Relaxed structures: Li2PtAl

One point defect at a time was put into Li2PtAl: Li-on-Al antisite; Li-on-Pt antisite. The perfect cell has 64 atoms. Its lattice was held, and the atoms relaxed.

Li2PtAl (F-43m), relaxed in r2SCAN:
{"group": "F-43m", "cell": {"a": 6.014}, "sites": [["Al", "4c", 0.25, 0.25, 0.25], ["Li", "4a", 0, 0, 0], ["Li", "4d", 0.25, 0.25, 0.75], ["Pt", "4b", 0, 0, 0.5]]}

Li2PtAl (F-43m), relaxed in r2SCAN+SOC:
{"group": "F-43m", "cell": {"a": 6.004}, "sites": [["Al", "4c", 0.25, 0.25, 0.25], ["Li", "4a", 0, 0, 0], ["Li", "4d", 0.25, 0.25, 0.75], ["Pt", "4b", 0, 0, 0.5]]}

A neutral Li-on-Al antisite in Li2PtAl (F-43m), 64-atom cell, relaxed in r2SCAN:
{"group": "I-43m", "cell": {"a": 12.027}, "sites": [["Al", "6b", 0, 0, 0.5], ["Al", "24g", 0.0011, 0.25, 0.25], ["Li", "2a", 0, 0, 0], ["Li", "8c", 0.1199, 0.1199, 0.1199], ["Li", "8c", 0.2467, 0.2467, 0.2467], ["Li", "12d", 0, 0.25, 0.5], ["Li", "12e", 0, 0, 0.2506], ["Li", "24g", 0.125, 0.375, 0.375], ["Pt", "8c", 0.1315, 0.1315, 0.8685], ["Pt", "24g", 0.1247, 0.3751, 0.6249]]}

A neutral Li-on-Al antisite in Li2PtAl (F-43m), 64-atom cell, relaxed in PBEsol:
{"group": "I-43m", "cell": {"a": 11.988}, "sites": [["Al", "6b", 0, 0, 0.5], ["Al", "24g", 0.0011, 0.2501, 0.2501], ["Li", "2a", 0, 0, 0], ["Li", "8c", 0.12, 0.12, 0.12], ["Li", "8c", 0.2468, 0.2468, 0.2468], ["Li", "12d", 0, 0.25, 0.5], ["Li", "12e", 0, 0, 0.2503], ["Li", "24g", 0.125, 0.125, 0.625], ["Pt", "8c", 0.1312, 0.1312, 0.8688], ["Pt", "24g", 0.1247, 0.3752, 0.6248]]}

A neutral Li-on-Al antisite in Li2PtAl (F-43m), 64-atom cell, relaxed in r2SCAN+SOC:
{"group": "I-43m", "cell": {"a": 12.009}, "sites": [["Al", "6b", 0, 0, 0.5], ["Al", "24g", 0.001, 0.25, 0.25], ["Li", "2a", 0, 0, 0], ["Li", "8c", 0.1198, 0.1198, 0.1198], ["Li", "8c", 0.2467, 0.2467, 0.2467], ["Li", "12d", 0, 0.25, 0.5], ["Li", "12e", 0, 0, 0.2505], ["Li", "24g", 0.1251, 0.3749, 0.3749], ["Pt", "8c", 0.1315, 0.1315, 0.8685], ["Pt", "24g", 0.1248, 0.3751, 0.6249]]}

A neutral Li-on-Pt antisite in Li2PtAl (F-43m), 64-atom cell, relaxed in r2SCAN:
{"group": "I-43m", "cell": {"a": 12.027}, "sites": [["Al", "8c", 0.1345, 0.1345, 0.1345], ["Al", "24g", 0.1241, 0.3753, 0.3753], ["Li", "2a", 0, 0, 0], ["Li", "8c", 0.1253, 0.1253, 0.8747], ["Li", "8c", 0.2438, 0.2438, 0.7562], ["Li", "12d", 0, 0.25, 0.5], ["Li", "12e", 0, 0, 0.2527], ["Li", "24g", 0.1242, 0.3743, 0.6257], ["Pt", "6b", 0, 0, 0.5], ["Pt", "24g", 0.0004, 0.2499, 0.2499]]}

A neutral Li-on-Pt antisite in Li2PtAl (F-43m), 64-atom cell, relaxed in PBEsol:
{"group": "I-43m", "cell": {"a": 11.988}, "sites": [["Al", "8c", 0.1339, 0.1339, 0.1339], ["Al", "24g", 0.1241, 0.3752, 0.3752], ["Li", "2a", 0, 0, 0], ["Li", "8c", 0.1249, 0.1249, 0.8751], ["Li", "8c", 0.2442, 0.2442, 0.7558], ["Li", "12d", 0, 0.25, 0.5], ["Li", "12e", 0, 0, 0.2529], ["Li", "24g", 0.1244, 0.3744, 0.6256], ["Pt", "6b", 0, 0, 0.5], ["Pt", "24g", 0, 0.2499, 0.2499]]}

A neutral Li-on-Pt antisite in Li2PtAl (F-43m), 64-atom cell, relaxed in r2SCAN+SOC:
{"group": "I-43m", "cell": {"a": 12.009}, "sites": [["Al", "8c", 0.1346, 0.1346, 0.1346], ["Al", "24g", 0.124, 0.3754, 0.3754], ["Li", "2a", 0, 0, 0], ["Li", "8c", 0.1253, 0.1253, 0.8747], ["Li", "8c", 0.2438, 0.2438, 0.7562], ["Li", "12d", 0, 0.25, 0.5], ["Li", "12e", 0, 0, 0.2529], ["Li", "24g", 0.1242, 0.3743, 0.6257], ["Pt", "6b", 0, 0, 0.5], ["Pt", "24g", 0.0003, 0.2498, 0.2498]]}
